Relaxed structures: BaSrAg4Ge2Si2

Biaxial strain was applied to BaSrAg4Ge2Si2 in the (001) plane. Positive strain is tensile. Indices refer to the conventional cell of the ordered crystal (Amm2). On the tetragonal axes of the simpler crystal in which Ba and Sr aren't told apart, (001) is of the type {001}. The atoms and the rest of the lattice relaxed, so that the only stress is the imposed one.

BaSrAg4Ge2Si2 (Amm2), +1.5% biaxial strain in the (001) plane, relaxed in r2SCAN:
{"group": "Amm2", "cell": {"a": 6.469, "b": 6.483, "c": 10.488}, "sites": [["Ag", "8f", 0.2557, 0.2473, 0.7461], ["Ba", "2a", 0, 0, 0.0001], ["Ge", "2a", 0, 0, 0.3879], ["Ge", "2b", 0.5, 0, 0.891], ["Si", "2a", 0, 0, 0.6186], ["Si", "2b", 0.5, 0, 0.1201], ["Sr", "2b", 0.5, 0, 0.4981]]}

BaSrAg4Ge2Si2 (Amm2), +1.5% biaxial strain in the (001) plane, relaxed in PBEsol:
{"group": "Amm2", "cell": {"a": 6.381, "b": 6.396, "c": 10.381}, "sites": [["Ag", "8f", 0.2548, 0.2475, 0.7462], ["Ba", "2a", 0, 0, 0], ["Ge", "2a", 0, 0, 0.3858], ["Ge", "2b", 0.5, 0, 0.889], ["Si", "2a", 0, 0, 0.6205], ["Si", "2b", 0.5, 0, 0.1218], ["Sr", "2b", 0.5, 0, 0.4983]]}

BaSrAg4Ge2Si2 (Amm2), +1.5% biaxial strain in the (001) plane, relaxed in HSE06:
{"group": "Amm2", "cell": {"a": 6.476, "b": 6.497, "c": 10.526}, "sites": [["Ag", "8f", 0.2551, 0.248, 0.7463], ["Ba", "2a", 0, 0, 0.0002], ["Ge", "2a", 0, 0, 0.3888], ["Ge", "2b", 0.5, 0, 0.8909], ["Si", "2a", 0, 0, 0.6175], ["Si", "2b", 0.5, 0, 0.1185], ["Sr", "2b", 0.5, 0, 0.4988]]}

BaSrAg4Ge2Si2 (Amm2), +3% biaxial strain in the (001) plane, relaxed in r2SCAN:
{"group": "Amm2", "cell": {"a": 6.564, "b": 6.579, "c": 10.355}, "sites": [["Ag", "8f", 0.2567, 0.2454, 0.746], ["Ba", "2a", 0, 0, 0.0008], ["Ge", "2a", 0, 0, 0.3859], ["Ge", "2b", 0.5, 0, 0.8909], ["Si", "2a", 0, 0, 0.6192], ["Si", "2b", 0.5, 0, 0.1225], ["Sr", "2b", 0.5, 0, 0.4969]]}

BaSrAg4Ge2Si2 (Amm2), +3% biaxial strain in the (001) plane, relaxed in PBEsol:
{"group": "Amm2", "cell": {"a": 6.476, "b": 6.49, "c": 10.238}, "sites": [["Ag", "8f", 0.2556, 0.2459, 0.746], ["Ba", "2a", 0, 0, 0.0005], ["Ge", "2a", 0, 0, 0.3835], ["Ge", "2b", 0.5, 0, 0.8886], ["Si", "2a", 0, 0, 0.6214], ["Si", "2b", 0.5, 0, 0.1244], ["Sr", "2b", 0.5, 0, 0.4973]]}

BaSrAg4Ge2Si2 (Amm2), +3% biaxial strain in the (001) plane, relaxed in HSE06:
{"group": "Amm2", "cell": {"a": 6.572, "b": 6.593, "c": 10.403}, "sites": [["Ag", "8f", 0.256, 0.2467, 0.7462], ["Ba", "2a", 0, 0, 0.0007], ["Ge", "2a", 0, 0, 0.3872], ["Ge", "2b", 0.5, 0, 0.8906], ["Si", "2a", 0, 0, 0.6183], ["Si", "2b", 0.5, 0, 0.1205], ["Sr", "2b", 0.5, 0, 0.4979]]}

BaSrAg4Ge2Si2 (Amm2), +4.5% biaxial strain in the (001) plane, relaxed in r2SCAN:
{"group": "Amm2", "cell": {"a": 6.66, "b": 6.675, "c": 10.222}, "sites": [["Ag", "8f", 0.2578, 0.2419, 0.7458], ["Ba", "2a", 0, 0, 0.0023], ["Ge", "2a", 0, 0, 0.3832], ["Ge", "2b", 0.5, 0, 0.8916], ["Si", "2a", 0, 0, 0.6193], ["Si", "2b", 0.5, 0, 0.1259], ["Sr", "2b", 0.5, 0, 0.4947]]}

BaSrAg4Ge2Si2 (Amm2), +4.5% biaxial strain in the (001) plane, relaxed in PBEsol:
{"group": "Amm2", "cell": {"a": 6.57, "b": 6.585, "c": 10.103}, "sites": [["Ag", "8f", 0.2564, 0.2433, 0.7459], ["Ba", "2a", 0, 0, 0.0016], ["Ge", "2a", 0, 0, 0.3808], ["Ge", "2b", 0.5, 0, 0.8888], ["Si", "2a", 0, 0, 0.6219], ["Si", "2b", 0.5, 0, 0.1276], ["Sr", "2b", 0.5, 0, 0.4956]]}

BaSrAg4Ge2Si2 (Amm2), +4.5% biaxial strain in the (001) plane, relaxed in HSE06:
{"group": "Amm2", "cell": {"a": 6.668, "b": 6.689, "c": 10.279}, "sites": [["Ag", "8f", 0.2569, 0.2439, 0.7461], ["Ba", "2a", 0, 0, 0.0019], ["Ge", "2a", 0, 0, 0.3849], ["Ge", "2b", 0.5, 0, 0.8911], ["Si", "2a", 0, 0, 0.6185], ["Si", "2b", 0.5, 0, 0.1234], ["Sr", "2b", 0.5, 0, 0.4961]]}

BaSrAg4Ge2Si2 (Amm2), +4.5% biaxial strain in the (001) plane, other dimensions held, relaxed in r2SCAN:
{"group": "Amm2", "cell": {"a": 6.66, "b": 6.675, "c": 10.618}, "sites": [["Ag", "8f", 0.2581, 0.2446, 0.7456], ["Ba", "2a", 0, 0, 0.0011], ["Ge", "2a", 0, 0, 0.3876], ["Ge", "2b", 0.5, 0, 0.8923], ["Si", "2a", 0, 0, 0.6185], ["Si", "2b", 0.5, 0, 0.1216], ["Sr", "2b", 0.5, 0, 0.4965]]}

BaSrAg4Ge2Si2 (Amm2), +4.5% biaxial strain in the (001) plane, other dimensions held, relaxed in PBEsol:
{"group": "Amm2", "cell": {"a": 6.57, "b": 6.585, "c": 10.517}, "sites": [["Ag", "8f", 0.2564, 0.2457, 0.7457], ["Ba", "2a", 0, 0, 0.0007], ["Ge", "2a", 0, 0, 0.3849], ["Ge", "2b", 0.5, 0, 0.8893], ["Si", "2a", 0, 0, 0.6212], ["Si", "2b", 0.5, 0, 0.1238], ["Sr", "2b", 0.5, 0, 0.4973]]}

BaSrAg4Ge2Si2 (Amm2), +4.5% biaxial strain in the (001) plane, other dimensions held, relaxed in HSE06:
{"group": "Amm2", "cell": {"a": 6.668, "b": 6.689, "c": 10.654}, "sites": [["Ag", "8f", 0.257, 0.2465, 0.7459], ["Ba", "2a", 0, 0, 0.0009], ["Ge", "2a", 0, 0, 0.389], ["Ge", "2b", 0.5, 0, 0.8917], ["Si", "2a", 0, 0, 0.6175], ["Si", "2b", 0.5, 0, 0.1194], ["Sr", "2b", 0.5, 0, 0.4979]]}
